Relaxed structures: TaO2

Biaxial strain was applied to TaO2 in the (001) plane. Positive strain is tensile. The atoms and the rest of the lattice relaxed, so that the only stress is the imposed one.

TaO2 (P42/mnm), -0.5% biaxial strain in the (001) plane, relaxed in r2SCAN (VASP):
{"group": "P4_2/mnm", "cell": {"a": 4.949, "c": 2.865}, "sites": [["O", "4f", 0.215, 0.785, 0.5], ["Ta", "2a", 0, 0, 0]]}

TaO2 (P42/mnm), -0.5% biaxial strain in the (001) plane, relaxed in PBE (VASP):
{"group": "P4_2/mnm", "cell": {"a": 4.971, "c": 2.899}, "sites": [["O", "4f", 0.2126, 0.7874, 0.5], ["Ta", "2a", 0, 0, 0]]}

TaO2 (P42/mnm), +0.5% biaxial strain in the (001) plane, relaxed in r2SCAN (VASP):
{"group": "P4_2/mnm", "cell": {"a": 4.999, "c": 2.841}, "sites": [["O", "4f", 0.2158, 0.7842, 0.5], ["Ta", "2a", 0, 0, 0]]}

TaO2 (P42/mnm), +0.5% biaxial strain in the (001) plane, relaxed in PBE (VASP):
{"group": "P4_2/mnm", "cell": {"a": 5.021, "c": 2.871}, "sites": [["O", "4f", 0.2141, 0.7859, 0.5], ["Ta", "2a", 0, 0, 0]]}

TaO2 (P42/mnm), +1% biaxial strain in the (001) plane, relaxed in r2SCAN (VASP):
{"group": "P4_2/mnm", "cell": {"a": 5.024, "c": 2.831}, "sites": [["O", "4f", 0.2161, 0.7839, 0.5], ["Ta", "2a", 0, 0, 0]]}

TaO2 (P42/mnm), +1% biaxial strain in the (001) plane, relaxed in PBE (VASP):
{"group": "P4_2/mnm", "cell": {"a": 5.046, "c": 2.858}, "sites": [["O", "4f", 0.2147, 0.7853, 0.5], ["Ta", "2a", 0, 0, 0]]}

TaO2 (P42/mnm), +1% biaxial strain in the (001) plane, other dimensions held, relaxed in r2SCAN (VASP):
{"group": "P4_2/mnm", "cell": {"a": 5.024, "c": 2.853}, "sites": [["O", "4f", 0.2156, 0.7844, 0.5], ["Ta", "2a", 0, 0, 0]]}

TaO2 (P42/mnm), +1% biaxial strain in the (001) plane, other dimensions held, relaxed in PBE (VASP):
{"group": "P4_2/mnm", "cell": {"a": 5.046, "c": 2.884}, "sites": [["O", "4f", 0.2137, 0.7863, 0.5], ["Ta", "2a", 0, 0, 0]]}
